Relaxed structures from a DFT study of B on O's site in Si2ON2 (Cmc21)

They can include metastable forms and reference structures, such as a clean host or a free molecule. Learned potentials proposed many of the starting structures, and made any amorphous part.

A periodic cell (BN32O15Si32, charge -2, net moment 1 μB), relaxed in HSE06:
80
Lattice="8.8846 -5.5009 0 -8.8846 -5.5009 0 0 -5.5009 -9.712" pbc="T T T"
Si 2.847 -12.969 -9.71
Si 1.579 -10.204 -9.705
Si 7.24 -10.146 -9.697
O 4.393 -12.552 -9.559
O -4.443 -12.508 -9.598
Si -7.337 -10.21 -9.577
O 0.001 -9.854 -9.498
N -1.938 -11.695 -8.984
N 1.902 -11.729 -8.953
N 6.811 -11.706 -9.042
N -6.207 -8.987 -8.965
N 2.541 -8.986 -8.954
N -2.53 -8.946 -8.995
N 6.13 -8.944 -9.001
N -6.833 -11.761 -8.925
B -0.085 -15.518 -8.714
Si -1.261 -6.001 -7.523
Si 1.542 -11.864 -7.276
Si -1.598 -11.811 -7.302
Si -5.938 -9.083 -7.278
Si 2.852 -9.089 -7.26
Si 5.955 -9.06 -7.299
Si -2.793 -8.955 -7.285
Si 1.576 -6.309 -7.292
O -0.032 -12.149 -7.015
O -4.363 -9.3 -6.972
O 4.405 -9.406 -6.946
O 0.066 -6.769 -6.88
N -2.559 -13.027 -6.555
N -1.916 -10.282 -6.569
N -2.378 -7.457 -6.614
N 2.473 -13.091 -6.519
N -6.789 -10.359 -6.49
N 1.923 -10.348 -6.527
N 6.864 -10.271 -6.51
N 2.5 -7.588 -6.516
Si -2.817 -7.373 -4.983
Si -1.582 -10.149 -4.889
Si -5.993 -7.425 -4.857
Si 2.853 -7.447 -4.855
Si 5.998 -7.409 -4.872
Si -1.578 -4.658 -4.891
Si 1.599 -4.687 -4.871
Si 1.566 -10.198 -4.849
O -4.415 -7.104 -4.68
O 0.017 -4.365 -4.68
O -0.003 -9.893 -4.603
O 4.425 -7.134 -4.585
N -2.477 -8.882 -4.152
N -1.986 -11.651 -4.129
N 1.97 -11.691 -4.076
N -6.397 -8.931 -4.096
N 2.463 -8.948 -4.084
N 6.412 -8.906 -4.112
N 1.954 -6.191 -4.086
N -1.956 -6.15 -4.112
Si -2.863 -9.054 -2.484
Si -1.588 -6.311 -2.455
Si -2.888 -3.57 -2.456
Si 2.827 -9.126 -2.403
Si -7.339 -6.334 -2.4
Si 1.569 -6.349 -2.425
Si 7.273 -6.303 -2.444
Si 2.858 -3.586 -2.433
O -0.037 -12.172 -2.247
O -4.444 -9.361 -2.238
O 4.423 -9.413 -2.227
O -0.013 -6.612 -2.199
N -1.977 -10.296 -1.718
N -6.441 -7.609 -1.661
N -2.484 -7.562 -1.702
N 2.441 -7.614 -1.664
N 6.344 -7.564 -1.714
N 1.974 -4.852 -1.663
N -1.961 -4.808 -1.689
N 1.921 -10.351 -1.618
Si -2.892 -7.424 -0.033
Si -1.587 -4.671 -0.017
Si 2.898 -1.963 -0.006
Si -2.932 -1.938 -0.035

A periodic cell (BN32O15Si32, charge -3), relaxed in HSE06:
80
Lattice="8.8846 -5.5009 0 -8.8846 -5.5009 0 0 -5.5009 -9.712" pbc="T T T"
Si -1.593 -10.207 -9.697
Si 1.592 -10.206 -9.699
Si -1.452 -15.529 -9.627
Si 1.452 -15.53 -9.626
O -4.466 -12.488 -9.565
O 4.468 -12.483 -9.569
O -0.001 -9.905 -9.467
B 0 -14.672 -8.965
N -6.952 -11.695 -8.979
N -1.98 -11.717 -8.96
N 1.98 -11.715 -8.958
N 6.955 -11.696 -8.98
N -5.988 -9.034 -9.019
N 5.988 -9.038 -9.018
N -2.516 -8.945 -8.961
N 2.512 -8.945 -8.96
Si -1.564 -11.881 -7.306
Si 1.563 -11.88 -7.304
Si -5.951 -9.101 -7.326
Si -2.841 -9.074 -7.274
Si 2.84 -9.071 -7.274
Si 5.95 -9.103 -7.325
Si -1.543 -6.271 -7.339
Si 1.542 -6.27 -7.338
O -0.001 -12.059 -6.945
O -4.389 -9.352 -6.895
O 4.387 -9.351 -6.896
O 0 -6.61 -6.948
N -2.495 -13.103 -6.541
N 2.496 -13.101 -6.541
N -6.802 -10.36 -6.501
N -1.946 -10.353 -6.546
N 1.945 -10.351 -6.546
N 6.801 -10.362 -6.499
N -2.425 -7.571 -6.543
N 2.426 -7.568 -6.541
Si -1.579 -10.2 -4.874
Si 1.578 -10.2 -4.874
Si -6.019 -7.447 -4.873
Si -2.849 -7.443 -4.887
Si 2.85 -7.44 -4.886
Si 6.019 -7.448 -4.873
Si -1.593 -4.699 -4.882
Si 1.593 -4.698 -4.884
O 0 -4.411 -4.698
O 0 -9.891 -4.632
O -4.435 -7.147 -4.65
O 4.436 -7.146 -4.649
N -1.969 -11.696 -4.109
N 1.97 -11.696 -4.108
N -6.43 -8.935 -4.094
N -2.478 -8.943 -4.112
N 2.476 -8.941 -4.114
N 6.428 -8.937 -4.094
N -1.966 -6.194 -4.091
N 1.966 -6.191 -4.09
Si -2.861 -9.117 -2.426
Si 2.859 -9.116 -2.428
Si -1.586 -6.358 -2.421
Si 1.585 -6.359 -2.42
Si -7.305 -6.307 -2.415
Si 7.306 -6.309 -2.415
Si -2.849 -3.585 -2.428
Si 2.847 -3.583 -2.428
O 0.001 -12.161 -2.263
O -4.461 -9.395 -2.254
O 4.458 -9.394 -2.254
O 0 -6.636 -2.232
N -1.981 -10.345 -1.668
N 1.98 -10.343 -1.667
N -6.425 -7.595 -1.673
N -2.523 -7.588 -1.689
N 2.523 -7.588 -1.687
N 6.426 -7.598 -1.674
N -1.951 -4.844 -1.664
N 1.949 -4.843 -1.665
Si -2.917 -7.488 -0.001
Si 2.918 -7.483 0
Si -2.856 -1.895 -0.003
Si 2.857 -1.895 -0.003

A periodic cell (BN32O15Si32, charge +3), relaxed in DD-RSH-CAM:
80
Lattice="8.8846 -5.5009 0 -8.8846 -5.5009 0 0 -5.5009 -9.712" pbc="T T T"
Si -2.93 -12.871 -9.709
Si 2.924 -12.87 -9.709
O -4.54 -12.594 -9.45
O 4.534 -12.591 -9.454
O -0.003 -9.902 -9.512
N -1.416 -6.251 -9.104
N 1.406 -6.249 -9.104
N -2.404 -14.39 -8.957
N 2.399 -14.39 -8.957
N -2.026 -11.647 -8.936
N 2.019 -11.648 -8.933
N -2.43 -8.914 -8.939
N 2.421 -8.914 -8.941
Si -1.583 -11.781 -7.277
Si 1.576 -11.781 -7.275
Si -2.904 -9.068 -7.285
Si 2.897 -9.067 -7.286
Si -6.061 -9.042 -7.281
Si 6.054 -9.041 -7.281
Si -1.511 -6.341 -7.22
Si 1.506 -6.342 -7.22
O -0.004 -12.008 -7.113
O -4.486 -9.32 -7.145
O 4.479 -9.319 -7.146
O -0.002 -6.702 -6.867
N -6.955 -10.325 -6.574
N 6.949 -10.324 -6.574
N -2.537 -7.531 -6.572
N 2.531 -7.531 -6.569
N -2.42 -13.066 -6.505
N 2.414 -13.067 -6.504
N -2.019 -10.307 -6.488
N 2.013 -10.305 -6.49
Si -2.929 -7.388 -4.876
Si 2.922 -7.388 -4.873
Si -1.571 -4.674 -4.872
Si 1.564 -4.673 -4.872
Si -1.57 -10.127 -4.842
Si 1.563 -10.129 -4.843
Si -6.069 -7.413 -4.846
Si 6.062 -7.413 -4.847
O -0.003 -4.409 -4.667
O -0.003 -9.831 -4.647
O -4.5 -7.109 -4.643
O 4.494 -7.108 -4.642
N -6.435 -8.918 -4.106
N -2.504 -8.885 -4.105
N 2.497 -8.887 -4.106
N 6.428 -8.918 -4.105
N -2.004 -6.157 -4.114
N 1.997 -6.156 -4.113
N -1.879 -11.665 -4.035
N 1.872 -11.665 -4.034
Si -1.577 -6.304 -2.451
Si -2.869 -3.594 -2.458
Si 2.863 -3.594 -2.459
Si -2.904 -8.999 -2.448
Si 2.896 -8.998 -2.449
Si -7.207 -6.256 -2.362
Si 1.57 -6.305 -2.45
Si 7.2 -6.254 -2.363
O -4.453 -9.335 -2.204
O 4.446 -9.333 -2.204
O -0.003 -6.606 -2.248
N -1.942 -10.232 -1.664
N 1.938 -10.234 -1.664
N -6.424 -7.577 -1.675
N 6.419 -7.576 -1.677
N -2.51 -7.527 -1.655
N 2.504 -7.528 -1.653
N -1.966 -4.812 -1.673
N 1.96 -4.812 -1.674
O -0.004 -1.01 -1.485
Si -1.362 -9.947 -0.075
Si 1.358 -9.949 -0.074
B -0.005 -0.921 -0.064
Si -1.572 -4.69 -0.011
Si 1.565 -4.692 -0.011
Si -2.817 -1.982 -0.026
Si 2.812 -1.982 -0.024

A periodic cell (BN32O15Si32, charge +2, net moment 1 μB), relaxed in DD-RSH-CAM:
80
Lattice="8.8846 -5.5009 0 -8.8846 -5.5009 0 0 -5.5009 -9.712" pbc="T T T"
Si -1.566 -10.201 -9.695
Si 1.559 -10.2 -9.695
Si -2.872 -7.495 -9.695
Si 2.865 -7.495 -9.696
O -4.453 -12.7 -9.568
O 4.447 -12.698 -9.572
O -0.004 -9.925 -9.462
N -2.461 -14.396 -8.909
N 2.456 -14.396 -8.908
N -6.824 -11.691 -8.911
N -1.992 -11.679 -8.93
N 1.986 -11.68 -8.931
N 6.818 -11.691 -8.91
N -2.465 -8.953 -8.926
N 2.458 -8.953 -8.926
Si -1.574 -11.815 -7.271
Si 1.568 -11.815 -7.272
Si -2.872 -9.079 -7.262
Si 2.865 -9.079 -7.262
Si -1.591 -6.326 -7.256
Si 1.585 -6.325 -7.257
Si -6.022 -9.061 -7.236
Si 6.016 -9.061 -7.237
O -0.003 -6.571 -7.166
O -0.003 -12.078 -7.076
O -4.45 -9.327 -7.063
O 4.443 -9.327 -7.063
N -2.448 -13.073 -6.501
N 2.441 -13.072 -6.502
N -6.912 -10.331 -6.509
N -1.982 -10.329 -6.495
N 1.975 -10.329 -6.495
N 6.904 -10.331 -6.51
N -2.473 -7.581 -6.503
N 2.466 -7.58 -6.504
Si -2.91 -7.414 -4.855
Si 2.904 -7.413 -4.856
Si -1.573 -4.697 -4.852
Si 1.566 -4.697 -4.852
Si -1.571 -10.143 -4.848
Si 1.566 -10.142 -4.848
Si -6.058 -7.432 -4.849
Si 6.052 -7.432 -4.849
O -0.003 -9.854 -4.61
O -4.488 -7.152 -4.631
O 4.482 -7.151 -4.631
O -0.003 -4.477 -4.641
N -1.909 -11.673 -4.07
N 1.904 -11.673 -4.07
N -6.497 -8.905 -4.087
N -2.516 -8.921 -4.095
N 2.512 -8.92 -4.095
N 6.489 -8.906 -4.087
N -2.016 -6.172 -4.082
N 2.01 -6.173 -4.082
Si -3.006 -8.991 -2.467
Si 3 -8.99 -2.467
Si -1.569 -6.338 -2.436
Si 1.561 -6.337 -2.437
Si -7.141 -6.248 -2.408
Si 7.134 -6.248 -2.407
Si -2.751 -3.573 -2.434
Si 2.744 -3.574 -2.434
O -0.004 -6.642 -2.253
O -4.565 -9.193 -2.236
O 4.558 -9.192 -2.233
O -0.003 -11.474 -1.847
N -2.333 -10.351 -1.657
N 2.326 -10.35 -1.658
N -2.462 -7.583 -1.656
N 2.454 -7.582 -1.657
N -1.938 -4.847 -1.652
N 1.93 -4.847 -1.651
N -6.579 -7.609 -1.617
N 6.572 -7.609 -1.617
B -0.003 -10.631 -0.761
Si -2.869 -7.409 -0.002
Si 2.863 -7.409 -0.003
Si -6.993 -4.726 -0.019
Si 6.988 -4.727 -0.019

A periodic cell (BN32O15Si32, net moment 1 μB), relaxed in DD-RSH-CAM:
80
Lattice="8.8846 -5.5009 0 -8.8846 -5.5009 0 0 -5.5009 -9.712" pbc="T T T"
Si -1.573 -10.197 -9.706
Si 1.582 -10.193 -9.705
O -4.483 -12.576 -9.584
O 4.496 -12.572 -9.588
O 0.004 -9.946 -9.484
N -6.857 -11.658 -8.937
N -1.995 -11.688 -8.945
N 2.009 -11.683 -8.944
N 6.872 -11.663 -8.937
N -6.163 -8.917 -8.928
N -2.459 -8.93 -8.941
N 2.465 -8.925 -8.94
N 6.175 -8.923 -8.93
Si -1.569 -11.833 -7.288
Si 1.58 -11.829 -7.288
Si -2.811 -9.061 -7.265
Si 2.82 -9.057 -7.264
Si 5.932 -9.052 -7.25
Si -1.578 -6.283 -7.293
Si 1.589 -6.279 -7.293
Si -5.922 -9.048 -7.249
O 0.006 -12.142 -7.113
O 0.006 -6.499 -7.102
O -4.368 -9.328 -6.955
O 4.377 -9.327 -6.957
N -2.48 -13.066 -6.516
N 2.493 -13.06 -6.516
N -6.864 -10.298 -6.527
N -1.919 -10.326 -6.523
N 1.928 -10.322 -6.523
N 6.871 -10.303 -6.527
N -2.416 -7.563 -6.515
N 2.428 -7.558 -6.515
Si -1.563 -10.178 -4.852
Si 1.574 -10.174 -4.851
Si -6.013 -7.418 -4.851
Si -2.857 -7.422 -4.864
Si 2.869 -7.418 -4.864
Si 6.024 -7.422 -4.852
Si -1.575 -4.677 -4.87
Si 1.584 -4.673 -4.869
O -4.434 -7.167 -4.654
O 4.447 -7.166 -4.654
O 0.004 -4.432 -4.696
O 0.005 -9.905 -4.611
N -1.973 -11.67 -4.093
N 1.987 -11.665 -4.092
N -6.452 -8.904 -4.094
N -2.464 -8.919 -4.104
N 2.473 -8.914 -4.102
N 6.459 -8.91 -4.095
N -1.983 -6.164 -4.091
N 1.996 -6.159 -4.091
Si -2.917 -9.054 -2.457
Si 2.926 -9.049 -2.455
Si -7.289 -6.289 -2.426
Si -1.572 -6.333 -2.431
Si 1.581 -6.329 -2.431
Si 7.301 -6.294 -2.426
Si -2.806 -3.563 -2.434
Si 2.815 -3.56 -2.433
O -4.492 -9.278 -2.255
O 4.5 -9.276 -2.253
O 0.006 -11.933 -2.218
O 0.005 -6.601 -2.249
N -2.141 -10.357 -1.674
N 2.147 -10.351 -1.673
N -6.496 -7.593 -1.653
N -2.473 -7.583 -1.664
N 2.483 -7.578 -1.664
N 6.51 -7.599 -1.653
N -1.962 -4.84 -1.658
N 1.968 -4.835 -1.657
B 0.005 -9.484 -0.039
Si -2.922 -7.41 -0.01
Si 2.934 -7.405 -0.01
Si -7.081 -4.631 0
Si 7.092 -4.637 -0.003
Si -2.833 -1.936 -0.009
Si 2.845 -1.933 -0.009

A periodic cell (BN32O15Si32, charge -1, net moment 2 μB), relaxed in DD-RSH-CAM:
80
Lattice="8.8846 -5.5009 0 -8.8846 -5.5009 0 0 -5.5009 -9.712" pbc="T T T"
Si -1.599 -10.212 -9.709
Si 1.567 -10.211 -9.709
Si -7.197 -10.116 -9.692
Si 7.167 -10.116 -9.692
O -4.509 -12.555 -9.602
O 4.478 -12.553 -9.605
O -0.016 -9.963 -9.494
B -0.015 -14.946 -9.346
N -2.02 -11.705 -8.953
N 1.989 -11.704 -8.953
N -6.104 -8.957 -8.965
N 6.073 -8.957 -8.965
N -6.895 -11.68 -8.949
N 6.864 -11.68 -8.949
N -2.484 -8.941 -8.95
N 2.451 -8.94 -8.95
Si -1.59 -11.849 -7.298
Si 1.559 -11.848 -7.299
Si -5.938 -9.068 -7.28
Si -2.831 -9.065 -7.271
Si 2.799 -9.065 -7.271
Si 5.907 -9.069 -7.28
Si -1.588 -6.282 -7.312
Si 1.556 -6.281 -7.312
O -0.016 -12.116 -7.093
O -0.016 -6.521 -7.059
O -4.384 -9.321 -6.941
O 4.352 -9.321 -6.942
N -2.498 -13.084 -6.528
N 2.466 -13.083 -6.528
N -6.853 -10.323 -6.527
N -1.951 -10.34 -6.532
N 1.919 -10.34 -6.532
N 6.82 -10.323 -6.527
N -2.424 -7.572 -6.523
N 2.393 -7.571 -6.523
Si -1.588 -10.193 -4.861
Si 1.557 -10.192 -4.861
Si -6.035 -7.437 -4.864
Si -2.873 -7.438 -4.874
Si 2.841 -7.437 -4.875
Si 6.004 -7.437 -4.864
Si -1.6 -4.69 -4.884
Si 1.569 -4.689 -4.884
O -4.453 -7.188 -4.672
O 4.423 -7.188 -4.671
O -0.016 -4.453 -4.721
O -0.016 -9.931 -4.633
N -2.006 -11.679 -4.098
N 1.976 -11.679 -4.098
N -6.477 -8.919 -4.099
N -2.477 -8.93 -4.105
N 2.445 -8.929 -4.105
N 6.445 -8.92 -4.099
N -2.008 -6.174 -4.095
N 1.977 -6.173 -4.095
Si -2.922 -9.079 -2.449
Si 2.89 -9.078 -2.449
Si -7.312 -6.293 -2.425
Si -1.597 -6.344 -2.434
Si 1.565 -6.344 -2.434
Si 7.281 -6.294 -2.425
Si -2.831 -3.57 -2.438
Si 2.8 -3.57 -2.438
O -0.015 -11.988 -2.256
O -4.507 -9.294 -2.275
O 4.475 -9.293 -2.275
O -0.016 -6.601 -2.261
N -2.138 -10.364 -1.666
N 2.106 -10.363 -1.667
N -6.512 -7.605 -1.661
N -2.501 -7.591 -1.674
N 2.468 -7.59 -1.674
N 6.482 -7.606 -1.661
N -1.985 -4.848 -1.663
N 1.952 -4.848 -1.663
Si -2.955 -7.436 -0.015
Si 2.924 -7.436 -0.016
Si -2.853 -1.932 -0.014
Si 2.822 -1.931 -0.014

A periodic cell (BN32O15Si32, charge -2, net moment 1 μB), relaxed in DD-RSH-CAM:
80
Lattice="8.8846 -5.5009 0 -8.8846 -5.5009 0 0 -5.5009 -9.712" pbc="T T T"
Si 2.916 -12.952 -9.701
O -4.479 -12.555 -9.664
Si 1.584 -10.217 -9.687
Si -2.844 -7.433 -9.69
O 4.467 -12.589 -9.574
Si -7.265 -10.173 -9.609
O 0.003 -9.954 -9.507
N -1.988 -11.698 -8.965
N 6.882 -11.646 -9.035
N -2.473 -8.945 -8.96
N 6.1 -8.929 -8.997
B -0.089 -15.331 -8.948
N -6.797 -11.709 -8.894
N 1.988 -11.713 -8.927
N -6.201 -8.953 -8.944
N 2.49 -8.959 -8.927
Si -1.003 -5.631 -7.724
Si 1.566 -11.87 -7.27
Si -1.591 -11.824 -7.297
Si -5.928 -9.095 -7.266
Si 5.945 -9.054 -7.301
Si -2.83 -9.011 -7.252
Si 1.653 -6.327 -7.262
Si 2.848 -9.105 -7.248
O -0.013 -12.127 -7.081
O -4.391 -9.443 -7.044
O 4.402 -9.381 -6.955
O 0.081 -6.611 -7.012
N 6.93 -10.238 -6.562
N 2.478 -13.105 -6.498
N -2.534 -13.046 -6.549
N -6.811 -10.353 -6.481
N 1.944 -10.363 -6.501
N -1.937 -10.332 -6.542
N -2.528 -7.582 -6.529
N 2.479 -7.616 -6.48
Si -2.882 -7.439 -4.952
Si -1.601 -10.172 -4.876
Si 6.018 -7.446 -4.871
Si -1.589 -4.718 -4.909
Si 1.583 -4.712 -4.855
Si 1.548 -10.207 -4.835
Si 2.868 -7.47 -4.826
Si -6.023 -7.445 -4.828
O 0.001 -4.486 -4.686
O -0.019 -9.931 -4.625
O -4.466 -7.18 -4.579
O 4.441 -7.216 -4.612
N -1.999 -11.681 -4.117
N 1.955 -11.693 -4.064
N 2.437 -8.954 -4.061
N -6.479 -8.933 -4.07
N -2.487 -8.923 -4.112
N 6.45 -8.935 -4.111
N -2.02 -6.176 -4.108
N 2.002 -6.195 -4.067
Si -2.922 -9.04 -2.483
Si -1.594 -6.324 -2.464
Si 2.864 -9.104 -2.399
Si -7.348 -6.306 -2.393
Si 1.573 -6.349 -2.414
Si 7.249 -6.302 -2.439
Si -2.85 -3.572 -2.446
Si 2.803 -3.57 -2.417
O 4.452 -9.336 -2.26
O -0.01 -6.584 -2.257
O -0.049 -12.013 -2.24
O -4.502 -9.255 -2.243
N -2.121 -10.327 -1.735
N -2.46 -7.58 -1.684
N 6.428 -7.596 -1.671
N -1.978 -4.836 -1.672
N 2.015 -10.357 -1.612
N -6.54 -7.615 -1.632
N 2.451 -7.605 -1.644
N 1.983 -4.863 -1.638
Si 7.159 -4.593 -0.076
Si -2.922 -7.414 -0.037
Si -1.591 -4.691 -0.002
Si 2.859 -1.951 -0.001

A periodic cell (BN32O15Si32, charge -3), relaxed in DD-RSH-CAM:
80
Lattice="8.8846 -5.5009 0 -8.8846 -5.5009 0 0 -5.5009 -9.712" pbc="T T T"
Si -1.595 -10.222 -9.696
Si 1.593 -10.221 -9.695
O -4.476 -12.549 -9.605
O 4.476 -12.546 -9.609
Si -7.396 -10.051 -9.632
Si 7.397 -10.052 -9.631
O -0.001 -9.972 -9.501
B 0 -14.728 -8.993
N -6.908 -11.692 -8.955
N 6.909 -11.695 -8.955
N -6.017 -9.02 -9
N 6.017 -9.022 -9.001
N -2.015 -11.712 -8.944
N 2.016 -11.712 -8.946
N -2.479 -8.945 -8.95
N 2.477 -8.944 -8.949
Si -1.569 -11.869 -7.3
Si 1.569 -11.868 -7.302
Si -5.95 -9.091 -7.314
Si -2.834 -9.062 -7.27
Si 2.832 -9.062 -7.27
Si 5.949 -9.092 -7.315
Si -1.546 -6.265 -7.329
Si 1.546 -6.263 -7.329
O 0 -12.002 -7.007
O 0 -6.569 -6.977
O -4.384 -9.29 -6.925
O 4.382 -9.29 -6.927
N -2.464 -13.107 -6.527
N 2.463 -13.105 -6.527
N -6.781 -10.361 -6.49
N -1.978 -10.355 -6.53
N 1.977 -10.356 -6.53
N 6.779 -10.363 -6.49
N -2.396 -7.578 -6.522
N 2.396 -7.576 -6.523
Si -1.581 -10.212 -4.868
Si 1.58 -10.21 -4.868
Si -6.023 -7.454 -4.87
Si 2.849 -7.45 -4.88
Si 6.022 -7.455 -4.87
Si -2.849 -7.45 -4.878
Si -1.593 -4.708 -4.881
Si 1.593 -4.707 -4.879
O 0 -9.956 -4.661
O -4.437 -7.207 -4.679
O 4.437 -7.208 -4.679
O 0 -4.473 -4.723
N -2.002 -11.692 -4.094
N 2.002 -11.69 -4.093
N -6.463 -8.929 -4.085
N -2.448 -8.94 -4.103
N 2.448 -8.939 -4.101
N 6.462 -8.931 -4.085
N -1.997 -6.186 -4.079
N 1.998 -6.186 -4.079
Si -2.869 -9.103 -2.428
Si 2.869 -9.101 -2.427
Si -1.588 -6.351 -2.419
Si -7.301 -6.297 -2.41
Si 1.586 -6.348 -2.42
Si 7.3 -6.297 -2.41
Si -2.837 -3.574 -2.427
Si 2.836 -3.574 -2.427
O 0 -12.079 -2.295
O -4.469 -9.322 -2.286
O 4.468 -9.321 -2.286
O -0.001 -6.574 -2.267
N -2.04 -10.353 -1.661
N 2.039 -10.353 -1.662
N -6.47 -7.606 -1.658
N -2.496 -7.592 -1.679
N 2.494 -7.59 -1.679
N 6.471 -7.607 -1.658
N -1.981 -4.85 -1.653
N 1.979 -4.849 -1.652
Si -2.922 -7.487 -0.002
Si 2.922 -7.487 -0.004
Si -2.848 -1.91 0.001
Si 2.847 -1.909 0

A periodic cell (BN32O15Si32, charge +1), relaxed in HSE06:
80
Lattice="8.8846 -5.5009 0 -8.8846 -5.5009 0 0 -5.5009 -9.712" pbc="T T T"
Si -1.564 -10.205 -9.694
Si 1.558 -10.205 -9.694
Si -2.843 -7.477 -9.708
Si 2.836 -7.476 -9.709
O -4.473 -12.642 -9.601
O 4.467 -12.641 -9.601
O -0.003 -9.887 -9.408
N -2.511 -14.41 -8.92
N 2.505 -14.41 -8.921
N -6.831 -11.69 -8.903
N -1.983 -11.697 -8.944
N 1.976 -11.697 -8.945
N 6.824 -11.69 -8.902
N -2.495 -8.966 -8.94
N 2.489 -8.966 -8.941
Si -1.575 -11.831 -7.28
Si 1.568 -11.831 -7.28
Si -2.877 -9.091 -7.266
Si 2.87 -9.091 -7.267
Si -1.592 -6.338 -7.265
Si 1.585 -6.338 -7.266
Si -6.018 -9.076 -7.25
Si 6.011 -9.076 -7.249
O -0.003 -12.15 -7.064
O -0.003 -6.645 -7.105
O -4.449 -9.399 -7.015
O 4.442 -9.399 -7.015
N -2.475 -13.072 -6.511
N 2.469 -13.071 -6.512
N -6.941 -10.329 -6.52
N -1.948 -10.328 -6.509
N 1.941 -10.328 -6.51
N 6.934 -10.329 -6.519
N -2.508 -7.581 -6.51
N 2.501 -7.581 -6.51
Si -2.936 -7.42 -4.856
Si 2.931 -7.419 -4.857
Si -1.571 -4.707 -4.857
Si 1.565 -4.707 -4.858
Si -1.565 -10.131 -4.849
Si 1.56 -10.13 -4.849
Si -6.083 -7.419 -4.843
Si 6.077 -7.419 -4.842
O -0.003 -9.747 -4.596
O -4.511 -7.092 -4.593
O 4.505 -7.091 -4.594
O -0.003 -4.459 -4.598
N -1.841 -11.678 -4.082
N 1.835 -11.678 -4.082
N -6.504 -8.908 -4.1
N -2.576 -8.943 -4.106
N 2.571 -8.943 -4.107
N 6.496 -8.909 -4.099
N -2.007 -6.191 -4.094
N 2.001 -6.191 -4.094
Si -3.058 -9.025 -2.462
Si 3.051 -9.024 -2.462
Si -1.568 -6.369 -2.442
Si 1.561 -6.369 -2.442
Si -7.204 -6.205 -2.396
Si 7.197 -6.205 -2.395
Si -2.681 -3.555 -2.43
Si 2.674 -3.554 -2.431
O -0.003 -6.739 -2.253
O -4.631 -9.157 -2.203
O 4.624 -9.159 -2.199
O -0.003 -11.322 -1.846
N -2.451 -10.395 -1.664
N 2.442 -10.394 -1.665
N -2.483 -7.601 -1.673
N 2.477 -7.6 -1.673
N -1.884 -4.858 -1.664
N 1.877 -4.857 -1.665
N -6.686 -7.611 -1.612
N 6.679 -7.611 -1.612
B -0.004 -10.452 -0.645
Si -7.046 -4.717 -0.056
Si 7.038 -4.718 -0.056
Si -2.887 -7.424 -0.014
Si 2.881 -7.424 -0.014

A periodic cell (BN32O15Si32, charge -2, net moment 1 μB), relaxed in HSE06:
80
Lattice="8.8846 -5.5009 0 -8.8846 -5.5009 0 0 -5.5009 -9.712" pbc="T T T"
Si 2.916 -12.946 -9.702
Si 1.581 -10.21 -9.688
Si -2.852 -7.423 -9.693
O -4.472 -12.48 -9.623
Si -7.287 -10.167 -9.608
O 4.462 -12.524 -9.539
O 0.004 -9.889 -9.469
N 6.922 -11.652 -9.058
N -1.949 -11.707 -8.978
N -6.18 -8.963 -8.957
N -2.51 -8.952 -8.976
N 6.074 -8.937 -9.01
B -0.089 -15.303 -8.915
N -6.839 -11.719 -8.91
N 1.952 -11.723 -8.938
N 2.529 -8.968 -8.941
Si -0.985 -5.635 -7.726
Si 1.561 -11.883 -7.27
Si -1.585 -11.83 -7.299
Si -5.92 -9.109 -7.269
Si 2.853 -9.118 -7.252
Si 5.936 -9.063 -7.304
Si -2.835 -9.014 -7.259
Si 1.643 -6.337 -7.265
O -0.015 -12.197 -7.038
O -4.387 -9.514 -7.015
O 0.069 -6.65 -6.984
O 4.402 -9.446 -6.921
N -2.572 -13.036 -6.565
N -1.894 -10.317 -6.558
N 6.945 -10.236 -6.568
N -2.569 -7.559 -6.56
N 2.514 -13.101 -6.511
N 1.908 -10.357 -6.514
N -6.84 -10.349 -6.492
N 2.509 -7.613 -6.493
Si -2.887 -7.42 -4.966
Si -1.592 -10.162 -4.88
Si 6.012 -7.435 -4.875
Si -1.59 -4.704 -4.91
Si 1.579 -4.702 -4.858
Si 1.544 -10.199 -4.837
Si 2.871 -7.46 -4.827
Si -6.015 -7.435 -4.83
O -0.001 -4.416 -4.652
O -0.017 -9.86 -4.585
O 4.44 -7.147 -4.572
O -4.463 -7.112 -4.543
N -1.964 -11.686 -4.133
N 1.923 -11.7 -4.076
N 2.471 -8.962 -4.074
N -6.443 -8.937 -4.083
N -2.518 -8.924 -4.137
N 6.414 -8.937 -4.12
N -1.985 -6.18 -4.123
N 1.966 -6.202 -4.08
Si -2.921 -9.045 -2.495
Si -1.59 -6.332 -2.47
Si 2.864 -9.116 -2.398
Si 1.567 -6.36 -2.416
Si -7.352 -6.318 -2.394
Si 7.255 -6.311 -2.443
Si -2.858 -3.58 -2.447
Si 2.81 -3.582 -2.421
O -0.049 -12.092 -2.203
O 4.45 -9.409 -2.223
O -4.495 -9.329 -2.212
O -0.012 -6.657 -2.222
N -2.066 -10.309 -1.756
N -2.491 -7.572 -1.697
N 2.479 -7.601 -1.655
N 6.386 -7.586 -1.685
N 1.949 -4.858 -1.651
N -1.94 -4.827 -1.687
N 1.97 -10.349 -1.621
N -6.499 -7.611 -1.645
Si 7.179 -4.582 -0.082
Si -2.922 -7.406 -0.039
Si -1.586 -4.682 -0.006
Si 2.871 -1.942 -0.003
